Relaxed structures: TaWS2Se2

In TaWS2Se2, one S atom in 8 (next to 3 W) was replaced by P, As or Br. All runs used one cell of 24 atoms, in which the atoms and the lattice relaxed.

P substituting for S (next to 3 W) in TaWS2Se2 (P3m1), 1 in 8, relaxed in PBE+D3(BJ) (VASP):
{"group": "P3m1", "cell": {"a": 6.602, "c": 12.232}, "sites": [["P", "1a", 0, 0, 0.3786], ["S", "1b", "1/3", "2/3", 0.8798], ["S", "3d", 0.3336, 0.1668, 0.8809], ["S", "3d", 0.5002, 0.0003, 0.3782], ["Se", "1a", 0, 0, 0.1181], ["Se", "1b", "1/3", "2/3", 0.6123], ["Se", "3d", 0.0021, 0.5011, 0.1177], ["Se", "3d", 0.3314, 0.1657, 0.6118], ["Ta", "1a", 0, 0, 0.7557], ["Ta", "3d", 0.5006, 0.0012, 0.7544], ["W", "1b", "1/3", "2/3", 0.2565], ["W", "3d", 0.3335, 0.1667, 0.2567]]}

As substituting for S (next to 3 W) in TaWS2Se2 (P3m1), 1 in 8, relaxed in PBE+D3(BJ) (VASP):
{"group": "P3m1", "cell": {"a": 6.611, "c": 12.268}, "sites": [["As", "1a", 0, 0, 0.39], ["S", "1b", "1/3", "2/3", 0.8803], ["S", "3d", 0.334, 0.167, 0.8807], ["S", "3d", 0.5001, 0.0002, 0.376], ["Se", "1a", 0, 0, 0.1195], ["Se", "1b", "1/3", "2/3", 0.6126], ["Se", "3d", 0.0021, 0.5011, 0.1161], ["Se", "3d", 0.332, 0.166, 0.6131], ["Ta", "1a", 0, 0, 0.7563], ["Ta", "3d", 0.0002, 0.5001, 0.7548], ["W", "1b", "1/3", "2/3", 0.2547], ["W", "3d", 0.3368, 0.1684, 0.2548]]}

Br substituting for S (next to 3 W) in TaWS2Se2 (P3m1), 1 in 8, relaxed in PBE+D3(BJ) (VASP):
{"group": "P3m1", "cell": {"a": 6.588, "c": 12.299}, "sites": [["Br", "1a", 0, 0, 0.3923], ["S", "1b", "1/3", "2/3", 0.8869], ["S", "3d", 0.0008, 0.5004, 0.3738], ["S", "3d", 0.3355, 0.1677, 0.8829], ["Se", "1a", 0, 0, 0.1163], ["Se", "1b", "1/3", "2/3", 0.6134], ["Se", "3d", 0.3347, 0.1673, 0.6179], ["Se", "3d", 0.5009, 0.0018, 0.1109], ["Ta", "1a", 0, 0, 0.7587], ["Ta", "3d", 0.0077, 0.5038, 0.758], ["W", "1b", "1/3", "2/3", 0.2499], ["W", "3d", 0.3401, 0.1701, 0.2506]]}
